Triclinic CdHgC4N4Se3S from first principles

CdHgC4N4Se3S was built from CdHgC4N4Se4 (I-4) by replacing 25% of the Se by S in an ordered pattern.

The DFT code relaxed the cell in r2SCAN, with the DFT code's soft PAW datasets, plane waves to 500 eV, Gaussian smearing of 0.02 eV. That geometry also served for the hybrid HSE06. A copy was also relaxed with PBEsol.

Computing times, on virtual CPUs of a shared AMD EPYC server
Method | k-points | One run
r2SCAN | 5×5×5 | 2.6 min on 2 CPUs
PBEsol | 5×5×5 | 3.1 min on 1 CPU
r2SCAN+D3(BJ)-ATM | 5×5×5 | 1.7 min on 2 CPUs
HSE06 | 3×3×3 | 87 s on 2 CPUs
One run is the wall time to compute the 14-atom cell from scratch, at fixed geometry with those k-points, plus any analysis of its bands, orbitals and charges, which differs between methods.

Spin-orbit coupling is left out of the properties listed below, though the crystal holds Hg. The formation energy's elemental references include diamond-cubic C and the S8 molecule.

The crystal is triclinic, P1 (No. 1), with a = 4.545 Å, b = 8.587 Å, c = 8.614 Å, α = 86.0°, β = 75.0°, γ = 75.0°. Its sites are C (0.793, 0.812, 0.343), (0.854, 0.350, 0.196), (0.946, 0.192, 0.650), (0.399, 0.649, 0.810); N (0.936, 0.700, 0.399), (0.653, 0.402, 0.307), (0.037, 0.305, 0.597), (0.363, 0.598, 0.696); S (0.584, 0.969, 0.268); Se (0.171, 0.274, 0.025), (0.801, 0.020, 0.730), (0.464, 0.724, 0.984); Cd (0.240, 0.505, 0.498); Hg (0.010, 0.000, 0.998).

Method | Band gap (eV) | Formation energy (eV/atom) | Volume per atom (Å³) | Mean static permittivity
r2SCAN | 2.63 | 0.184 | 22.41 | 6.1
HSE06 | 3.31 | n/a | n/a | n/a
PBEsol | 2.40 | 0.282 | 22.98 | 5.7

In r2SCAN the gap is indirect; the valence edge is mainly Se p; the conduction edge is mainly Hg s and Se p.

At 0 K, r2SCAN finds no imaginary vibration at the zone centre. In r2SCAN it is unstable against its elements.